Monoclinic Ga2AlN2As from first principles

Ga2AlN2As was built from Ga2AlN2P (Cm; itself made from GaN by substitution) by replacing P by As.

How was it computed?
Structure relaxed by PBEsol in a DFT program. Relaxed separately: the machine-learned potential PET-OMAD-S and r2SCAN.

Computing times, on virtual CPUs of a shared AMD EPYC server
Method | k-points | One run
PBEsol | 11×11×8 | 2.5 min on 1 CPU
r2SCAN | 11×11×8 | 2 min on 1 CPU
HSE06 | 10×10×8 | 88 s on 8 CPUs
HISS+SOC | 10×10×8 | 5.5 min on 16 CPUs
PET-OMAD-S | n/a | under 1 s on 1 CPU
One run is the wall time to compute the 6-atom cell from scratch, at fixed geometry with those k-points, plus any analysis of its bands, orbitals and charges, which differs between methods.

The hardness isn't simulated, but is estimated as 0.151 times the shear modulus, by Teter's empirical rule. In tests on known covalent crystals, that was typically within 20% of the measured hardness, and at times 50% off. It leaves out the hardening of real samples by alloying, dopants and other defects. The density of states is a broadened average over interpolated bands, and can be 20% or more from the value at the Fermi level itself.

Where are the atoms?
The crystal is monoclinic (Cm). Its primitive cell in JSON:
{"lattice_angstrom": [[5.743, -1.6973, 0.0124], [5.743, 1.6973, 0.0124], [-2.0788, 0.0, 4.3312]], "species": ["N", "N", "Al", "As", "Ga", "Ga"], "fractional": [[0.1563, 0.1563, 0.3995], [0.5084, 0.5084, 0.768], [0.0269, 0.0269, 0.9861], [0.8353, 0.8353, 0.0767], [0.3323, 0.3323, 0.4135], [0.6407, 0.6407, 0.6063]]}

What does the calculation predict?
Property | PBEsol | PET-OMAD-S | r2SCAN
Formation energy (eV/atom) | −0.494 | −0.524 | −0.583
Volume per atom (Å³) | 14.09 | 14.03 | 14.13
Bulk modulus (GPa) | 131 | 129 | 137
Vickers hardness estimate (GPa) | 10.5 | 10.2 | 12.3
Density of states at E_F (states/eV per atom) | 0.08 | n/a | 0.02
Shear modulus (GPa) | 69 | 68 | 82

It has no band gap in PBEsol, and the states at the Fermi level are mainly As p and Ga p.

What is known of its stability?
At 0 K, PBEsol finds no imaginary vibration at the zone centre.